Crystal record: VPt2Se3Te3 (P31m)

VPt2Se3Te3 was built from TiPt2Se3Te3 (P31m; itself made from PtSe2 by substitution) by replacing Ti by V.

r2SCAN+D3(BJ): meta-GGA DFT (VASP), gave the structure
rev-vdW-DF2: plane-wave DFT (VASP), relaxed for itself

Computing times, on virtual CPUs of a shared Intel Xeon server
Method | k-points | One run
r2SCAN+D3(BJ) (VASP) | 6×6×6 | not given
rev-vdW-DF2 (VASP) | 6×6×6 | not given
PBEsol+DMFT (w2dynamics) | 6×6×6 | 16 min on 8 CPUs
One run is the wall time to compute the 9-atom cell from scratch, at fixed geometry with those k-points, plus any analysis of its bands, orbitals and charges, which differs between methods. DMFT's k-points and times are for primitive cells, which can have fewer atoms, and one run covers its bands and all the iterations of its loop.

r2SCAN+D3(BJ) tends to overstate a metal's moments. The density of states is a broadened average over interpolated bands, and can be 20% or more from the value at the Fermi level itself. The spins were started parallel, and another order may lie lower.

The crystal is trigonal (P31m). Its primitive cell in fractional coordinates:
a, b, c = 6.619, 6.619, 5.505 Å; α, β, γ = 90°, 90°, 120°
V 0 0 0.9622
Se 0.6672 0 0.7544
Se 0.3328 0.3328 0.7544
Se 0 0.6672 0.7544
Te 0.3307 0 0.2612
Te 0 0.3307 0.2612
Te 0.6693 0.6693 0.2612
Pt 0.3333 0.6667 0.9955
Pt 0.6667 0.3333 0.9955

Formation energy (eV/atom): r2SCAN+D3(BJ) gives −0.439, rev-vdW-DF2 gives −0.347
Spin moment per atom (μB): r2SCAN+D3(BJ) gives 0.17, rev-vdW-DF2 gives 0.14
Volume per atom (Å³): r2SCAN+D3(BJ) gives 23.21, rev-vdW-DF2 gives 23.12
Density of states at E_F (states/eV per atom): r2SCAN+D3(BJ) gives 0.51, rev-vdW-DF2 gives 0.58

It has no band gap in r2SCAN+D3(BJ). r2SCAN-L in the program VASP has no result, as it failed a test of convergence. The hybrid HSE06+D3(BJ) in the program VASP has no result, as it failed a test of convergence. Dynamical mean-field theory (PBEsol+DMFT in w2dynamics; U = 4.9 eV and J = 0.64 eV on V d; a static U of 3 eV on Se p and 2 eV on Te p) describes the paramagnet at 600 K. Such results depend on U and J, and some true Mott insulators stay metals. The paramagnet is a metal whose quasiparticles are damped, so its mass enhancement is rough. It has a mass enhancement of 2.7 and unscreened d moments of up to 1.8 μB.